Relaxed structures: TaC

In strained TaC, one C atom in 16 was replaced by B or N. All runs used one cell of 32 atoms, in which the atoms and the lattice normal to the strained plane relaxed.

TaC (I4/mmm), under -1.6% of biaxial strain in the (001) plane, relaxed in PBEsol (VASP):
{"group": "I4/mmm", "cell": {"a": 3.116, "c": 4.452}, "sites": [["C", "2b", 0, 0, 0.5], ["Ta", "2a", 0, 0, 0]]}

TaC (I4/mmm), under -1.6% of biaxial strain in the (001) plane, relaxed in SCAN (VASP):
{"group": "I4/mmm", "cell": {"a": 3.116, "c": 4.457}, "sites": [["C", "2b", 0, 0, 0.5], ["Ta", "2a", 0, 0, 0]]}

B substituting for C in TaC (I4/mmm), under -1.6% of biaxial strain in the (001) plane, 1 in 16, relaxed in PBE (Quantum ESPRESSO):
{"group": "I4/mmm", "cell": {"a": 8.814, "c": 9.015}, "sites": [["B", "2a", 0, 0, 0], ["C", "2b", 0, 0, 0.5], ["C", "4c", 0, 0.5, 0], ["C", "8h", 0.2497, 0.2497, 0.5], ["C", "16n", 0, 0.2503, 0.2504], ["Ta", "4d", 0, 0.5, 0.25], ["Ta", "4e", 0, 0, 0.2501], ["Ta", "8f", 0.25, 0.25, 0.25], ["Ta", "8i", 0, 0.2509, 0], ["Ta", "8j", 0, 0.2499, 0.5]]}

B substituting for C in TaC (I4/mmm), under -1.6% of biaxial strain in the (001) plane, 1 in 16, relaxed in PBEsol (VASP):
{"group": "I4/mmm", "cell": {"a": 8.814, "c": 8.932}, "sites": [["B", "2a", 0, 0, 0], ["C", "2b", 0, 0, 0.5], ["C", "4c", 0, 0.5, 0], ["C", "8h", 0.2497, 0.2497, 0.5], ["C", "16n", 0, 0.2503, 0.2503], ["Ta", "4d", 0, 0.5, 0.25], ["Ta", "4e", 0, 0, 0.2508], ["Ta", "8f", 0.25, 0.25, 0.25], ["Ta", "8i", 0, 0.2512, 0], ["Ta", "8j", 0, 0.2499, 0.5]]}

B substituting for C in TaC (I4/mmm), under -1.6% of biaxial strain in the (001) plane, 1 in 16, relaxed in SCAN (VASP):
{"group": "I4/mmm", "cell": {"a": 8.814, "c": 8.941}, "sites": [["B", "2a", 0, 0, 0], ["C", "2b", 0, 0, 0.5], ["C", "4c", 0, 0.5, 0], ["C", "8h", 0.2495, 0.2495, 0.5], ["C", "16n", 0, 0.2504, 0.2505], ["Ta", "4d", 0, 0.5, 0.25], ["Ta", "4e", 0, 0, 0.2495], ["Ta", "8f", 0.25, 0.25, 0.25], ["Ta", "8i", 0, 0.2501, 0], ["Ta", "8j", 0, 0.2499, 0.5]]}

N substituting for C in TaC (I4/mmm), under -1.6% of biaxial strain in the (001) plane, 1 in 16, relaxed in PBE (Quantum ESPRESSO):
{"group": "I4/mmm", "cell": {"a": 8.814, "c": 8.983}, "sites": [["C", "2b", 0, 0, 0.5], ["C", "4c", 0, 0.5, 0], ["C", "8h", 0.2493, 0.2493, 0], ["C", "16n", 0, 0.2494, 0.2492], ["N", "2a", 0, 0, 0], ["Ta", "4d", 0, 0.5, 0.25], ["Ta", "4e", 0, 0, 0.2591], ["Ta", "8f", 0.25, 0.25, 0.25], ["Ta", "8i", 0, 0.2555, 0], ["Ta", "8j", 0, 0.2505, 0.5]]}

N substituting for C in TaC (I4/mmm), under -1.6% of biaxial strain in the (001) plane, 1 in 16, relaxed in PBEsol (VASP):
{"group": "I4/mmm", "cell": {"a": 8.814, "c": 8.899}, "sites": [["C", "2b", 0, 0, 0.5], ["C", "4c", 0, 0.5, 0], ["C", "8h", 0.2494, 0.2494, 0], ["C", "16n", 0, 0.2494, 0.2493], ["N", "2a", 0, 0, 0], ["Ta", "4d", 0, 0.5, 0.25], ["Ta", "4e", 0, 0, 0.2575], ["Ta", "8f", 0.25, 0.25, 0.25], ["Ta", "8i", 0, 0.2557, 0], ["Ta", "8j", 0, 0.2503, 0.5]]}

N substituting for C in TaC (I4/mmm), under -1.6% of biaxial strain in the (001) plane, 1 in 16, relaxed in SCAN (VASP):
{"group": "I4/mmm", "cell": {"a": 8.814, "c": 8.911}, "sites": [["C", "2b", 0, 0, 0.5], ["C", "4c", 0, 0.5, 0], ["C", "8h", 0.2491, 0.2491, 0], ["C", "16n", 0, 0.2492, 0.2491], ["N", "2a", 0, 0, 0], ["Ta", "4d", 0, 0.5, 0.25], ["Ta", "4e", 0, 0, 0.2599], ["Ta", "8f", 0.25, 0.25, 0.25], ["Ta", "8i", 0, 0.2575, 0], ["Ta", "8j", 0, 0.2504, 0.5]]}
